Relaxed structures: SiC

In SiC, every Si atom was replaced by Ge or Sn. Each began in the structure of SiC, and the atoms and the lattice relaxed within its symmetry.

GeC (R3m), relaxed in r2SCAN+rVV10:
{"group": "R3m", "cell": {"a": 3.221, "c": 55.359}, "sites": [["C", "3a", 0, 0, 0.1548], ["C", "3a", 0, 0, 0.3452], ["C", "3a", 0, 0, 0.4406], ["C", "3a", 0, 0, 0.5832], ["C", "3a", 0, 0, 0.7261], ["C", "3a", 0, 0, 0.869], ["C", "3a", 0, 0, 0.9643], ["Ge", "3a", 0, 0, 0.1904], ["Ge", "3a", 0, 0, 0.3809], ["Ge", "3a", 0, 0, 0.4762], ["Ge", "3a", 0, 0, 0.619], ["Ge", "3a", 0, 0, 0.7619], ["Ge", "3a", 0, 0, 0.9046], ["Ge", "3a", 0, 0, 0]]}

SnC (R3m), relaxed in r2SCAN+rVV10:
{"group": "R3m", "cell": {"a": 3.559, "c": 61.073}, "sites": [["C", "3a", 0, 0, 0.1547], ["C", "3a", 0, 0, 0.3452], ["C", "3a", 0, 0, 0.4405], ["C", "3a", 0, 0, 0.5832], ["C", "3a", 0, 0, 0.7261], ["C", "3a", 0, 0, 0.869], ["C", "3a", 0, 0, 0.9643], ["Sn", "3a", 0, 0, 0.1905], ["Sn", "3a", 0, 0, 0.3809], ["Sn", "3a", 0, 0, 0.4762], ["Sn", "3a", 0, 0, 0.619], ["Sn", "3a", 0, 0, 0.7619], ["Sn", "3a", 0, 0, 0.9047], ["Sn", "3a", 0, 0, 0]]}

GeC (R3m), held on the lattice of SiC, relaxed in r2SCAN+rVV10:
{"group": "R3m", "cell": {"a": 3.076, "c": 52.817}, "sites": [["C", "3a", 0, 0, 0.0357], ["C", "3a", 0, 0, 0.131], ["C", "3a", 0, 0, 0.2739], ["C", "3a", 0, 0, 0.4168], ["C", "3a", 0, 0, 0.5594], ["C", "3a", 0, 0, 0.6548], ["C", "3a", 0, 0, 0.8452], ["Ge", "3a", 0, 0, 0], ["Ge", "3a", 0, 0, 0.0954], ["Ge", "3a", 0, 0, 0.2381], ["Ge", "3a", 0, 0, 0.381], ["Ge", "3a", 0, 0, 0.5238], ["Ge", "3a", 0, 0, 0.6191], ["Ge", "3a", 0, 0, 0.8096]]}
